Relaxed structures: InGaSb2

In InGaSb2, every Ga atom was replaced by B or Al. Each began in the structure of InGaSb2, and the atoms and the lattice relaxed within its symmetry.

InGaSb2 (C222), relaxed in r2SCAN (VASP):
{"group": "C222", "cell": {"a": 3.176, "b": 7.992, "c": 8.052}, "sites": [["Ga", "2a", 0, 0, 0], ["In", "2c", 0, 0.5, 0.5], ["Sb", "4k", 0.25, 0.25, 0.7692]]}

InGaSb2 (C222), relaxed in PBEsol (VASP):
{"group": "C222", "cell": {"a": 3.13, "b": 7.944, "c": 7.981}, "sites": [["Ga", "2a", 0, 0, 0], ["In", "2c", 0, 0.5, 0.5], ["Sb", "4k", 0.25, 0.25, 0.769]]}

InBSb2 (C222), unstable to distortion according to a learned potential, relaxed in PBEsol (VASP):
{"group": "C222", "cell": {"a": 3.221, "b": 6.572, "c": 8.245}, "sites": [["B", "2a", 0, 0, 0], ["In", "2c", 0, 0.5, 0.5], ["Sb", "4k", 0.25, 0.25, 0.8195]]}

InAlSb2 (C222), unstable to distortion according to a learned potential, relaxed in r2SCAN (VASP):
{"group": "C222", "cell": {"a": 3.173, "b": 7.921, "c": 8.135}, "sites": [["Al", "2a", 0, 0, 0], ["In", "2c", 0, 0.5, 0.5], ["Sb", "4k", 0.25, 0.25, 0.776]]}

InAlSb2 (C222), unstable to distortion according to a learned potential, relaxed in PBEsol (VASP):
{"group": "C222", "cell": {"a": 3.13, "b": 7.882, "c": 8.06}, "sites": [["Al", "2a", 0, 0, 0], ["In", "2c", 0, 0.5, 0.5], ["Sb", "4k", 0.25, 0.25, 0.7739]]}

InAlSb2 (C222), held on the lattice of InGaSb2, relaxed in r2SCAN (VASP):
{"group": "C222", "cell": {"a": 3.176, "b": 7.991, "c": 8.051}, "sites": [["Al", "2a", 0, 0, 0], ["In", "2c", 0, 0.5, 0.5], ["Sb", "4k", 0.25, 0.25, 0.7747]]}

InAlSb2 (C222), held on the lattice of InGaSb2, relaxed in PBEsol (VASP):
{"group": "C222", "cell": {"a": 3.13, "b": 7.945, "c": 7.981}, "sites": [["Al", "2a", 0, 0, 0], ["In", "2c", 0, 0.5, 0.5], ["Sb", "4k", 0.25, 0.25, 0.773]]}
